Relaxed structures: Tl2Te

Biaxial strain was applied to Tl2Te in the (0001) plane. Positive strain is tensile. The atoms and the rest of the lattice relaxed, so that the only stress is the imposed one.

Tl2Te (P-3m1), +1.5% biaxial strain in the (0001) plane, relaxed in HSE06 (VASP) (doubtful: two programs disagree under PBEsol):
{"group": "P-3m1", "cell": {"a": 4.886, "c": 5.496}, "sites": [["Te", "1a", 0, 0, 0], ["Tl", "2d", "1/3", "2/3", 0.2978]]}

Tl2Te (P-3m1), +1.5% biaxial strain in the (0001) plane, relaxed in PBEsol (VASP) (doubtful: two programs disagree under PBEsol):
{"group": "P-3m1", "cell": {"a": 4.839, "c": 5.007}, "sites": [["Te", "1a", 0, 0, 0], ["Tl", "2d", "1/3", "2/3", 0.3175]]}

Tl2Te (P-3m1), +1.5% biaxial strain in the (0001) plane, relaxed in r2SCAN (VASP) (doubtful: two programs disagree under PBEsol):
{"group": "P-3m1", "cell": {"a": 4.903, "c": 5.267}, "sites": [["Te", "1a", 0, 0, 0], ["Tl", "2d", "1/3", "2/3", 0.3095]]}

Tl2Te (P-3m1), +3% biaxial strain in the (0001) plane, relaxed in HSE06 (VASP) (doubtful: two programs disagree under PBEsol):
{"group": "P-3m1", "cell": {"a": 4.958, "c": 5.361}, "sites": [["Te", "1a", 0, 0, 0], ["Tl", "2d", "1/3", "2/3", 0.2989]]}

Tl2Te (P-3m1), +3% biaxial strain in the (0001) plane, relaxed in PBEsol (VASP) (doubtful: two programs disagree under PBEsol):
{"group": "P-3m1", "cell": {"a": 4.911, "c": 4.89}, "sites": [["Te", "1a", 0, 0, 0], ["Tl", "2d", "1/3", "2/3", 0.3185]]}

Tl2Te (P-3m1), +3% biaxial strain in the (0001) plane, relaxed in r2SCAN (VASP) (doubtful: two programs disagree under PBEsol):
{"group": "P-3m1", "cell": {"a": 4.976, "c": 5.15}, "sites": [["Te", "1a", 0, 0, 0], ["Tl", "2d", "1/3", "2/3", 0.3101]]}

Tl2Te (P-3m1), +4.5% biaxial strain in the (0001) plane, relaxed in HSE06 (VASP) (doubtful: two programs disagree under PBEsol):
{"group": "P-3m1", "cell": {"a": 5.03, "c": 5.248}, "sites": [["Te", "1a", 0, 0, 0], ["Tl", "2d", "1/3", "2/3", 0.2991]]}

Tl2Te (P-3m1), +4.5% biaxial strain in the (0001) plane, relaxed in PBEsol (VASP) (doubtful: two programs disagree under PBEsol):
{"group": "P-3m1", "cell": {"a": 4.982, "c": 4.783}, "sites": [["Te", "1a", 0, 0, 0], ["Tl", "2d", "1/3", "2/3", 0.3192]]}

Tl2Te (P-3m1), +4.5% biaxial strain in the (0001) plane, relaxed in r2SCAN (VASP) (doubtful: two programs disagree under PBEsol):
{"group": "P-3m1", "cell": {"a": 5.048, "c": 5.039}, "sites": [["Te", "1a", 0, 0, 0], ["Tl", "2d", "1/3", "2/3", 0.3106]]}

Tl2Te (P-3m1), +4.5% biaxial strain in the (0001) plane, other dimensions held, relaxed in HSE06 (VASP) (doubtful: two programs disagree under PBEsol):
{"group": "P-3m1", "cell": {"a": 5.03, "c": 5.634}, "sites": [["Te", "1a", 0, 0, 0], ["Tl", "2d", "1/3", "2/3", 0.2836]]}

Tl2Te (P-3m1), +4.5% biaxial strain in the (0001) plane, other dimensions held, relaxed in PBEsol (VASP) (doubtful: two programs disagree under PBEsol):
{"group": "P-3m1", "cell": {"a": 4.982, "c": 5.13}, "sites": [["Te", "1a", 0, 0, 0], ["Tl", "2d", "1/3", "2/3", 0.306]]}

Tl2Te (P-3m1), +4.5% biaxial strain in the (0001) plane, other dimensions held, relaxed in r2SCAN (VASP) (doubtful: two programs disagree under PBEsol):
{"group": "P-3m1", "cell": {"a": 5.048, "c": 5.396}, "sites": [["Te", "1a", 0, 0, 0], ["Tl", "2d", "1/3", "2/3", 0.2971]]}
